Tetragonal FeRu from first principles

This crystal was built from Ru (Fm-3m) by replacing 50% of the Ru by Fe in an ordered pattern.

How was it computed?
Structure relaxed by PBEsol in the program Quantum ESPRESSO. Relaxed separately: the machine-learned potential MACE-MPA-0.

Computing times, on virtual CPUs of a shared server
Method | k-points | One run
PBEsol (Quantum ESPRESSO) | 13×13×10 | 45 s on 1 CPU
MACE-MPA-0 | n/a | under 1 s on 1 CPU
One run is the wall time to compute the 2-atom cell from scratch, at fixed geometry with those k-points, plus any analysis of its bands, orbitals and charges, which differs between methods.

The density of states is a broadened average over interpolated bands, and can be 20% or more from the value at the Fermi level itself. The properties listed below are for a state without spin. A further run found that under PBEsol a magnetic state lies lower, so the missing moment comes from the set-up and isn't that functional's prediction. The Fermi velocity is from interpolated bands, which at times puts it 10 to 20% too low.

Where are the atoms?
Tetragonal, P4/mmm (No. 123), with a = 2.570 Å, c = 3.547 Å
Fe 1a (0, 0, 0)
Ru 1d (1/2, 1/2, 1/2)

What does the calculation predict?
Property | PBEsol | MACE-MPA-0
Formation energy (eV/atom) | 0.153 | 0.159
Volume per atom (Å³) | 11.71 | 12.60
Bulk modulus (GPa) | n/a | 189
Density of states at E_F (states/eV per atom) | 1.33 | n/a
Highest phonon at Γ (cm⁻¹) | n/a | 159
Mean Fermi velocity (10⁵ m/s) | 4.5 | n/a

It has no band gap in PBEsol, and the states at the Fermi level are mainly Fe d and Ru d.

What has been measured?
A sample of this composition has been made, with a cell that fits P63/mmc (quoted by Raub and Plate, 1960).

What is known of its stability?
At 0 K, PBEsol in the program GPAW finds no imaginary vibration at the zone centre, though MACE-MPA-0 finds a vibration that is very soft or unstable. In PBEsol it is unstable against its elements, as long as it has no moment.